Relaxed structures: Sr2TiSnO6

The Ti and Sn atoms of Sr2TiSnO6 were arranged in different patterns on the sites that they share. All patterns used one cell of 20 atoms with 4 of these sites, and the atoms and the lattice relaxed.

Sr2TiSnO6 (P4/mmm), P4/mmm order with 67% unlike pairs, relaxed in PBEsol (VASP):
{"group": "P4/mmm", "cell": {"a": 5.622, "c": 3.994}, "sites": [["O", "1b", 0, 0, 0.5], ["O", "1d", 0.5, 0.5, 0.5], ["O", "4j", 0.2436, 0.2436, 0], ["Sn", "1c", 0.5, 0.5, 0], ["Sr", "2e", 0, 0.5, 0.5], ["Ti", "1a", 0, 0, 0]]}

Sr2TiSnO6 (P4/mmm), P4/mmm order with 33% unlike pairs, relaxed in PBEsol (VASP):
{"group": "P4/mmm", "cell": {"a": 3.989, "c": 7.943}, "sites": [["O", "2e", 0, 0.5, 0.5], ["O", "2f", 0, 0.5, 0], ["O", "2h", 0.5, 0.5, 0.259], ["Sn", "1c", 0.5, 0.5, 0], ["Sr", "2g", 0, 0, 0.2602], ["Ti", "1d", 0.5, 0.5, 0.5]]}
